Relaxed structures: Th2Al

Films of Th2Al with (101) faces were cut to different thicknesses. Each has the bulk's composition, and bare surfaces. The in-plane lattice was held at the bulk's, and all atoms relaxed.

Th2Al (I4/mcm), relaxed in r2SCAN:
{"group": "I4/mcm", "cell": {"a": 7.758, "c": 5.626}, "sites": [["Al", "4a", 0, 0, 0.25], ["Th", "8h", 0.1585, 0.3415, 0]]}

Th2Al (I4/mcm), relaxed in PBEsol:
{"group": "I4/mcm", "cell": {"a": 7.629, "c": 5.576}, "sites": [["Al", "4a", 0, 0, 0.25], ["Th", "8h", 0.1581, 0.3419, 0]]}

The (101) surface of Th2Al (I4/mcm), 6.7 Å film, relaxed in r2SCAN:
9
Lattice="6.1639 0.0051 0 -1.2889 6.0276 0 0 0 18.3231" pbc="T T F"
Th 1.212 2.47 6.618
Al 4.256 1.56 6.883
Th 4.533 4.697 7.374
Th 1.388 5.416 8.747
Al 2.938 2.626 9.162
Th -0.173 1.691 9.576
Th 4.628 4.62 10.949
Al 1.619 3.69 11.44
Th 3.148 0.906 11.705

The (101) surface of Th2Al (I4/mcm), 6.7 Å film, relaxed in PBEsol:
9
Lattice="6.0723 -0.0029 0 -1.2776 5.9364 0 0 0 18.3231" pbc="T T F"
Th 1.173 2.446 6.662
Al 4.188 1.507 6.881
Th 4.481 4.618 7.396
Th 1.374 5.325 8.771
Al 2.892 2.583 9.162
Th -0.18 1.677 9.552
Th 4.548 4.564 10.927
Al 1.568 3.625 11.442
Th 3.119 0.873 11.661

The (101) surface of Th2Al (I4/mcm), 9.0 Å film, relaxed in r2SCAN:
12
Lattice="6.1639 0.0051 0 -1.2889 6.0276 0 0 0 20.572" pbc="T T F"
Th 1.193 2.486 6.607
Al 4.246 1.552 6.85
Th 4.51 4.708 7.366
Th 1.408 5.399 8.664
Al 2.933 2.6 9.137
Th -0.137 1.705 9.536
Th 4.706 4.575 11.036
Al 1.637 3.679 11.435
Th 3.161 0.881 11.908
Th 0.059 1.572 13.206
Al 0.324 4.728 13.722
Th 3.376 3.793 13.965

The (101) surface of Th2Al (I4/mcm), 9.0 Å film, relaxed in PBEsol:
12
Lattice="6.0723 -0.0029 0 -1.2776 5.9364 0 0 0 20.572" pbc="T T F"
Th 1.153 2.429 6.672
Al 4.181 1.492 6.871
Th 4.473 4.615 7.404
Th 1.387 5.314 8.701
Al 2.889 2.553 9.159
Th -0.148 1.673 9.552
Th 4.641 4.504 11.02
Al 1.604 3.624 11.413
Th 3.106 0.863 11.871
Th 0.02 1.562 13.168
Al 0.312 4.685 13.701
Th 3.341 3.748 13.9

The (101) surface of Th2Al (I4/mcm), 11.2 Å film, relaxed in r2SCAN:
15
Lattice="6.1639 0.0051 0 -1.2889 6.0276 0 0 0 22.8208" pbc="T T F"
Th 1.201 2.529 6.57
Al 4.252 1.586 6.836
Th 4.518 4.732 7.327
Th 1.402 5.412 8.668
Al 2.912 2.627 9.106
Th -0.173 1.687 9.527
Th 4.684 4.562 11.001
Al 1.624 3.644 11.41
Th 3.167 0.802 11.82
Th 0.087 1.477 13.294
Al 0.358 4.691 13.714
Th 3.398 3.799 14.153
Th 3.369 0.675 15.494
Al -0.94 5.782 15.984
Th 0.622 2.997 16.251

The (101) surface of Th2Al (I4/mcm), 11.2 Å film, relaxed in PBEsol:
15
Lattice="6.0723 -0.0029 0 -1.2776 5.9364 0 0 0 22.8208" pbc="T T F"
Th 1.17 2.478 6.654
Al 4.191 1.526 6.866
Th 4.48 4.645 7.383
Th 1.393 5.331 8.719
Al 2.877 2.58 9.148
Th -0.174 1.653 9.549
Th 4.614 4.491 11.005
Al 1.593 3.584 11.41
Th 3.124 0.791 11.816
Th 0.076 1.451 13.272
Al 0.342 4.628 13.673
Th 3.343 3.755 14.102
Th 3.302 0.693 15.437
Al -0.964 5.692 15.955
Th 0.6 2.939 16.167

The (101) surface of Th2Al (I4/mcm), 13.5 Å film, relaxed in r2SCAN:
18
Lattice="6.1639 0.0051 0 -1.2889 6.0276 0 0 0 25.0697" pbc="T T F"
Th 1.199 2.516 6.554
Al 4.246 1.578 6.826
Th 4.501 4.728 7.323
Th 1.379 5.41 8.638
Al 2.907 2.617 9.093
Th -0.176 1.671 9.52
Th 4.689 4.55 11
Al 1.612 3.654 11.392
Th 3.189 0.827 11.818
Th 0.083 1.515 13.252
Al 0.371 4.716 13.678
Th 3.458 3.825 14.069
Th 3.448 0.671 15.55
Al -0.924 5.753 15.977
Th 0.604 2.96 16.431
Th 3.646 3.647 17.747
Al 5.19 0.769 18.244
Th 0.784 5.853 18.516

The (101) surface of Th2Al (I4/mcm), 13.5 Å film, relaxed in PBEsol:
18
Lattice="6.0723 -0.0029 0 -1.2776 5.9364 0 0 0 25.0697" pbc="T T F"
Th 1.178 2.459 6.647
Al 4.198 1.512 6.868
Th 4.473 4.633 7.386
Th 1.381 5.319 8.703
Al 2.883 2.56 9.143
Th -0.169 1.63 9.555
Th 4.626 4.471 11.013
Al 1.593 3.586 11.405
Th 3.149 0.803 11.826
Th 0.071 1.498 13.244
Al 0.35 4.653 13.664
Th 3.389 3.764 14.056
Th 3.389 0.672 15.515
Al -0.94 5.678 15.927
Th 0.562 2.919 16.366
Th 3.542 3.602 17.684
Al 5.095 0.787 18.202
Th 0.765 5.779 18.423
